Relaxed structures: PtSi

The amount of Pb in PtSi was varied, by putting it in place of one Si atom in cells of 32, 16 and 8 atoms. In each cell the atoms and the lattice relaxed.

PtSi (Pnma), relaxed in PBEsol (our DFT code):
{"group": "Pnma", "cell": {"a": 5.573, "b": 3.609, "c": 5.923}, "sites": [["Pt", "4c", 0.0024, 0.25, 0.8079], ["Si", "4c", 0.1777, 0.75, 0.5843]]}

PtSi (Pnma), relaxed in optB86b-vdW (VASP):
{"group": "Pnma", "cell": {"a": 5.642, "b": 3.622, "c": 5.968}, "sites": [["Pt", "4c", 0.0041, 0.25, 0.8068], ["Si", "4c", 0.1788, 0.75, 0.5837]]}

PtSi (Pnma), relaxed in SCAN+rVV10 (VASP):
{"group": "Pnma", "cell": {"a": 5.532, "b": 3.607, "c": 5.86}, "sites": [["Pt", "4c", 0.0035, 0.25, 0.8065], ["Si", "4c", 0.1801, 0.75, 0.5861]]}

Pb substituting for Si in PtSi (Pnma), 6.25% Pb, relaxed in PBEsol (our DFT code):
32
Lattice="-5.6532 0 -5.9493 5.6934 0 -5.9877 -5.6733 -7.2322 0.0192" pbc="T T T"
Pt -0.04 -0.881 -10.766
Pt -2.942 -4.409 -10.104
Si -0.993 -2.729 -9.465
Si -6.67 -6.328 -9.411
Si -4.692 -4.492 -8.421
Si 0.981 -0.932 -8.44
Pt -2.78 -2.708 -7.788
Pt -8.416 -6.328 -7.723
Pt -2.954 -6.328 -7.663
Pt 0.043 -2.797 -7.17
Pt -5.631 -2.627 -7.151
Pt -5.678 -6.328 -7.09
Si -1.794 -4.561 -6.479
Si 3.879 -0.864 -6.498
Si -7.458 -4.486 -6.402
Si -1.784 -0.938 -6.422
Si -3.804 -2.744 -5.519
Si 1.869 -2.68 -5.538
Si -9.478 -6.328 -5.367
Si -3.87 -6.328 -5.422
Pt -5.557 -4.339 -4.913
Pt 0.116 -1.085 -4.932
Pt -0.06 -4.543 -4.797
Pt -2.812 -4.541 -4.114
Pt -2.962 -1.015 -4.135
Pt 2.861 -0.883 -4.133
Pb -6.71 -6.328 -3.533
Si -1.014 -2.696 -3.497
Si -4.563 -4.529 -2.455
Si 1.111 -0.895 -2.474
Pt -2.8 -2.716 -1.82
Pt -5.525 -6.328 -1.047

Pb substituting for Si in PtSi (Pnma), 6.25% Pb, relaxed in r2SCAN (our DFT code):
32
Lattice="-5.7066 0 -5.9883 5.7478 0 -6.0275 -5.7272 -7.2205 0.0196" pbc="T T T"
Pt -0.071 -0.872 -10.829
Pt -2.999 -4.402 -10.186
Si -6.74 -6.318 -9.461
Si -1.002 -2.721 -9.517
Si -4.738 -4.487 -8.495
Si 0.989 -0.928 -8.515
Pt -8.459 -6.318 -7.755
Pt -2.776 -2.706 -7.826
Pt -2.967 -6.318 -7.68
Pt -5.708 -6.318 -7.153
Pt 0.074 -2.788 -7.233
Pt -5.653 -2.627 -7.213
Si -1.81 -4.552 -6.508
Si 3.917 -0.863 -6.528
Si -7.524 -4.474 -6.425
Si -1.797 -0.941 -6.445
Si -3.845 -2.747 -5.567
Si 1.882 -2.668 -5.586
Si -3.916 -6.318 -5.462
Si -9.57 -6.318 -5.414
Pt 0.099 -1.089 -4.957
Pt -5.628 -4.327 -4.938
Pt -0.092 -4.543 -4.821
Pt -3.019 -1.014 -4.178
Pt 2.863 -0.882 -4.168
Pt -2.864 -4.533 -4.148
Pb -6.796 -6.318 -3.541
Si -1.023 -2.694 -3.509
Si -4.601 -4.519 -2.483
Si 1.126 -0.897 -2.503
Pt -2.797 -2.709 -1.818
Pt -5.53 -6.318 -1.078

Pb substituting for Si in PtSi (Pnma), 6.25% Pb, relaxed in HSE06 (our DFT code):
32
Lattice="-5.6879 0 -5.9645 5.7286 0 -6.0032 -5.7082 -7.1905 0.0194" pbc="T T T"
Pt -0.065 -0.87 -10.794
Pt -2.985 -4.394 -10.131
Si -0.998 -2.711 -9.481
Si -6.711 -6.292 -9.424
Si -4.728 -4.465 -8.45
Si 0.98 -0.928 -8.47
Pt -2.775 -2.694 -7.802
Pt -8.44 -6.292 -7.74
Pt -2.968 -6.292 -7.675
Pt 0.065 -2.785 -7.193
Pt -5.643 -2.608 -7.174
Pt -5.7 -6.292 -7.11
Si -1.807 -4.538 -6.488
Si 3.901 -0.855 -6.508
Si -7.499 -4.456 -6.404
Si -1.791 -0.937 -6.423
Si 1.878 -2.668 -5.558
Si -3.83 -2.725 -5.539
Si -9.536 -6.292 -5.393
Si -3.895 -6.292 -5.445
Pt -5.604 -4.312 -4.923
Pt 0.105 -1.081 -4.942
Pt -0.085 -4.523 -4.81
Pt -2.848 -4.511 -4.127
Pt -3.006 -0.999 -4.147
Pt 2.86 -0.882 -4.146
Pb -6.761 -6.292 -3.531
Si -1.018 -2.682 -3.497
Si -4.585 -4.502 -2.472
Si 1.123 -0.89 -2.491
Pt -2.795 -2.699 -1.818
Pt -5.52 -6.292 -1.068

Pb substituting for Si in PtSi (Pnma), 12.5% Pb, relaxed in PBEsol (our DFT code):
16
Lattice="-5.7622 3.6131 0.0161 5.7622 3.6131 -0.0161 0.0169 3.6131 -6.0461" pbc="T T T"
Si 1.692 8.129 -5.555
Si -3.785 8.129 -5.504
Pt 0.068 6.134 -4.973
Pt 0.068 10.125 -4.973
Pt -2.966 6.166 -4.198
Pt 2.796 6.479 -4.214
Pb -1.101 8.129 -3.567
Si -1.064 4.516 -3.53
Si 1.072 2.732 -2.517
Si 1.072 6.301 -2.517
Pt -2.758 4.516 -1.762
Pt 2.703 4.516 -1.696
Pt 0.234 0.903 -1.18
Pt -0.049 4.516 -1.203
Si -1.805 2.625 -0.481
Si 3.958 2.794 -0.497

Pb substituting for Si in PtSi (Pnma), 12.5% Pb, relaxed in r2SCAN (our DFT code):
16
Lattice="-5.8061 3.6227 0.0234 5.8061 3.6227 -0.0234 0.0245 3.6227 -6.0787" pbc="T T T"
Si 1.71 8.151 -5.586
Si -3.82 8.151 -5.533
Pt 0.047 6.149 -5.004
Pt 0.047 10.154 -5.004
Pt -3.01 6.194 -4.223
Pt 2.796 6.485 -4.246
Si -1.076 4.528 -3.556
Pb -1.114 8.151 -3.568
Si 1.086 2.744 -2.543
Si 1.086 6.313 -2.543
Pt -2.734 4.528 -1.759
Pt 2.749 4.528 -1.675
Pt 0.29 0.906 -1.206
Pt -0.013 4.528 -1.234
Si -1.827 2.643 -0.465
Si 3.979 2.791 -0.488

Pb substituting for Si in PtSi (Pnma), 12.5% Pb, relaxed in HSE06 (our DFT code):
16
Lattice="-5.7841 3.6102 0.0236 5.7841 3.6102 -0.0236 0.0248 3.6102 -6.0468" pbc="T T T"
Si 1.728 8.123 -5.559
Si -3.8 8.123 -5.505
Pt 0.049 6.135 -4.978
Pt 0.049 10.111 -4.978
Pt -2.994 6.184 -4.188
Pt 2.791 6.451 -4.212
Pb -1.097 8.123 -3.553
Si -1.061 4.513 -3.533
Si 1.074 2.735 -2.522
Si 1.074 6.291 -2.522
Pt -2.737 4.513 -1.767
Pt 2.73 4.513 -1.699
Pt 0.274 0.903 -1.189
Pt -0.023 4.513 -1.202
Si -1.821 2.629 -0.472
Si 3.964 2.786 -0.496

Pb substituting for Si in PtSi (Pnma), 25% Pb, relaxed in PBEsol (our DFT code):
8
Lattice="0 -3.6585 0 -5.8394 0 -0.0225 -0.0233 0 -6.2495" pbc="T T T"
Si -4.058 -2.744 -5.721
Pt -5.761 -0.915 -5.427
Pt -3.194 -0.915 -4.349
Pb -1.104 -2.744 -3.753
Si -4.655 -0.915 -2.456
Pt -2.919 -2.744 -1.659
Pt -5.729 -2.744 -1.291
Si -1.869 -0.915 -0.453

Pb substituting for Si in PtSi (Pnma), 25% Pb, relaxed in optB86b-vdW (VASP):
8
Lattice="0 -3.6883 0 -5.8295 0 -0.0797 -0.0839 0 -6.4156" pbc="T T T"
Si -4.152 -2.766 -5.911
Pt -5.838 -0.922 -5.655
Pt -3.254 -0.922 -4.557
Pb -1.142 -2.766 -3.845
Si -4.595 -0.922 -2.549
Pt -2.904 -2.766 -1.666
Pt -5.724 -2.766 -1.404
Si -1.874 -0.922 -0.474

Pb substituting for Si in PtSi (Pnma), 25% Pb, relaxed in HSE06 (our DFT code):
8
Lattice="0 -3.6433 0 -5.9138 0 0.008 0.0089 0 -6.2125" pbc="T T T"
Si -4.073 -2.732 -5.673
Pt -5.815 -0.911 -5.35
Pt -3.225 -0.911 -4.288
Pb -1.114 -2.732 -3.724
Si -4.73 -0.911 -2.442
Pt -2.933 -2.732 -1.64
Pt -5.759 -2.732 -1.26
Si -1.884 -0.911 -0.432
